Computed properties of NaZn2AlSe3S (Cm)

This crystal was modelled from NaCd2GaS4 (I-42m) by replacing 75% of the S by Se in an ordered pattern, then replacing Ga by Al, then replacing Cd by Zn.

The geometry is from r2SCAN (our DFT code, 500 eV cutoff) under symmetry constraints. Values from the hybrid HSE06 (our DFT code) and PBEsol (our DFT code) follow a separate relaxation.

Computing times, on virtual CPUs of a shared AMD EPYC server
Method | k-points | One run
r2SCAN (our DFT code) | 5×5×6 | 2.1 min on 1 CPU
PBEsol (our DFT code) | 5×5×6 | 64 s on 1 CPU
r2SCAN+D4 (our DFT code) | 5×5×6 | 61 s on 1 CPU
HSE06 (our DFT code) | 3×3×3 | 89 s on 1 CPU
One run is the wall time to compute the 8-atom cell from scratch, at fixed geometry with those k-points, plus any analysis of its bands, orbitals and charges, which differs between methods. Semilocal runs correct the energies, forces and stresses of HSE06 (our DFT code) for a coarse k-mesh, and a single run's time leaves them out.

The formation energy's elemental references include the S8 molecule. The HSE06 k-mesh is coarse, which can put its gap about 0.05 eV off.

data_NaZn2AlSe3S
_symmetry_space_group_name_H-M 'Cm'
_symmetry_Int_Tables_number 8
_cell_length_a 8.433
_cell_length_b 8.291
_cell_length_c 6.776
_cell_angle_alpha 90
_cell_angle_beta 127.26
_cell_angle_gamma 90
loop_
_atom_site_label
_atom_site_fract_x
_atom_site_fract_y
_atom_site_fract_z
Na1 0.0263 0 0.0221
Se1 0.3621 0.2285 0.7341
Se2 0.85 0 0.2534
S1 0.4152 0 0.2673
Al1 0.4947 0 0.0029
Zn1 0.4948 0.2443 0.4931

At 0 K, r2SCAN finds no imaginary vibration at the zone centre.

Band gap (eV): r2SCAN gives 2.31, HSE06 gives 2.81, PBEsol gives 1.71
Formation energy (eV/atom): r2SCAN gives −1.030, HSE06 gives −1.017, PBEsol gives −0.830
Volume per atom (Å³): r2SCAN gives 23.57, HSE06 gives 23.87, PBEsol gives 23.29
Mean static permittivity: r2SCAN gives 8.3, PBEsol gives 8.9
Bulk modulus (GPa): HSE06 gives 53, PBEsol gives 53
Harmonic-mean electron mass (m_e): r2SCAN gives 0.189, HSE06 gives 0.188, PBEsol gives 0.160

In r2SCAN the valence edge is mainly Se p; the conduction edge is mainly Zn s and Se s. mBEEF in the program VASP has no result, as its relaxation didn't settle in 14 steps.